Relaxed structures: La2SnBr2

Biaxial strain was applied to La2SnBr2 in the (0001) plane. Positive strain is tensile. Indices refer to the conventional cell of the ordered crystal (R-3m). The atoms and the rest of the lattice relaxed, so that the only stress is the imposed one.

La2SnBr2 (R-3m), -2% biaxial strain in the (0001) plane, relaxed in HSE06+D3 (VASP):
{"group": "R-3m", "cell": {"a": 4.457, "c": 30.956}, "sites": [["Br", "6c", 0, 0, 0.2179], ["La", "6c", 0, 0, 0.3933], ["Sn", "3a", 0, 0, 0]]}

La2SnBr2 (R-3m), -2% biaxial strain in the (0001) plane, relaxed in rVV10 (our DFT code):
{"group": "R-3m", "cell": {"a": 4.502, "c": 30.236}, "sites": [["Br", "6c", 0, 0, 0.2137], ["La", "6c", 0, 0, 0.3957], ["Sn", "3a", 0, 0, 0]]}

La2SnBr2 (R-3m), -2% biaxial strain in the (0001) plane, relaxed in r2SCAN+D3(BJ) (our DFT code):
{"group": "R-3m", "cell": {"a": 4.466, "c": 30.533}, "sites": [["Br", "6c", 0, 0, 0.2159], ["La", "6c", 0, 0, 0.3943], ["Sn", "3a", 0, 0, 0]]}

La2SnBr2 (R-3m), -1% biaxial strain in the (0001) plane, relaxed in HSE06+D3 (VASP):
{"group": "R-3m", "cell": {"a": 4.502, "c": 30.659}, "sites": [["Br", "6c", 0, 0, 0.2182], ["La", "6c", 0, 0, 0.3933], ["Sn", "3a", 0, 0, 0]]}

La2SnBr2 (R-3m), -1% biaxial strain in the (0001) plane, relaxed in rVV10 (our DFT code):
{"group": "R-3m", "cell": {"a": 4.548, "c": 29.896}, "sites": [["Br", "6c", 0, 0, 0.2139], ["La", "6c", 0, 0, 0.3958], ["Sn", "3a", 0, 0, 0]]}

La2SnBr2 (R-3m), -1% biaxial strain in the (0001) plane, relaxed in r2SCAN+D3(BJ) (our DFT code):
{"group": "R-3m", "cell": {"a": 4.511, "c": 30.225}, "sites": [["Br", "6c", 0, 0, 0.2161], ["La", "6c", 0, 0, 0.3944], ["Sn", "3a", 0, 0, 0]]}

La2SnBr2 (R-3m), +1% biaxial strain in the (0001) plane, relaxed in HSE06+D3 (VASP):
{"group": "R-3m", "cell": {"a": 4.593, "c": 30.098}, "sites": [["Br", "6c", 0, 0, 0.2187], ["La", "6c", 0, 0, 0.3934], ["Sn", "3a", 0, 0, 0]]}

La2SnBr2 (R-3m), +1% biaxial strain in the (0001) plane, relaxed in rVV10 (our DFT code):
{"group": "R-3m", "cell": {"a": 4.64, "c": 29.207}, "sites": [["Br", "6c", 0, 0, 0.2141], ["La", "6c", 0, 0, 0.3961], ["Sn", "3a", 0, 0, 0]]}

La2SnBr2 (R-3m), +1% biaxial strain in the (0001) plane, relaxed in r2SCAN+D3(BJ) (our DFT code):
{"group": "R-3m", "cell": {"a": 4.602, "c": 29.605}, "sites": [["Br", "6c", 0, 0, 0.2165], ["La", "6c", 0, 0, 0.3946], ["Sn", "3a", 0, 0, 0]]}

La2SnBr2 (R-3m), +2% biaxial strain in the (0001) plane, relaxed in HSE06+D3 (VASP):
{"group": "R-3m", "cell": {"a": 4.639, "c": 29.823}, "sites": [["Br", "6c", 0, 0, 0.2189], ["La", "6c", 0, 0, 0.3934], ["Sn", "3a", 0, 0, 0]]}

La2SnBr2 (R-3m), +2% biaxial strain in the (0001) plane, relaxed in rVV10 (our DFT code):
{"group": "R-3m", "cell": {"a": 4.686, "c": 28.853}, "sites": [["Br", "6c", 0, 0, 0.2142], ["La", "6c", 0, 0, 0.3963], ["Sn", "3a", 0, 0, 0]]}

La2SnBr2 (R-3m), +2% biaxial strain in the (0001) plane, relaxed in r2SCAN+D3(BJ) (our DFT code):
{"group": "R-3m", "cell": {"a": 4.648, "c": 29.295}, "sites": [["Br", "6c", 0, 0, 0.2167], ["La", "6c", 0, 0, 0.3948], ["Sn", "3a", 0, 0, 0]]}

La2SnBr2 (R-3m), +2% biaxial strain in the (0001) plane, other dimensions held, relaxed in HSE06+D3 (VASP):
{"group": "R-3m", "cell": {"a": 4.639, "c": 30.369}, "sites": [["Br", "6c", 0, 0, 0.2205], ["La", "6c", 0, 0, 0.3925], ["Sn", "3a", 0, 0, 0]]}

La2SnBr2 (R-3m), +2% biaxial strain in the (0001) plane, other dimensions held, relaxed in rVV10 (our DFT code):
{"group": "R-3m", "cell": {"a": 4.686, "c": 29.552}, "sites": [["Br", "6c", 0, 0, 0.216], ["La", "6c", 0, 0, 0.3952], ["Sn", "3a", 0, 0, 0]]}

La2SnBr2 (R-3m), +2% biaxial strain in the (0001) plane, other dimensions held, relaxed in r2SCAN+D3(BJ) (our DFT code):
{"group": "R-3m", "cell": {"a": 4.648, "c": 29.918}, "sites": [["Br", "6c", 0, 0, 0.2184], ["La", "6c", 0, 0, 0.3937], ["Sn", "3a", 0, 0, 0]]}
